Relaxed structures: Au2AsPO8

In Au2AsPO8, every Au atom was replaced by In, Sb or Bi. Each began in the structure of Au2AsPO8, and the atoms and the lattice relaxed within its symmetry.

Bi2AsPO8 (C2), held on the lattice of Au2AsPO8, relaxed in PBE (VASP):
{"group": "C2", "cell": {"a": 7.879, "b": 6.258, "c": 7.83, "beta": 98.22}, "sites": [["As", "2a", 0, 0.0413, 0], ["Bi", "4c", 0.1889, 0.3738, 0.7037], ["O", "4c", 0.0146, 0.1978, 0.1814], ["O", "4c", 0.0396, 0.7668, 0.3481], ["O", "4c", 0.1634, 0.0518, 0.5494], ["O", "4c", 0.1827, 0.8836, 0.0289], ["P", "2b", 0, 0.911, 0.5]]}
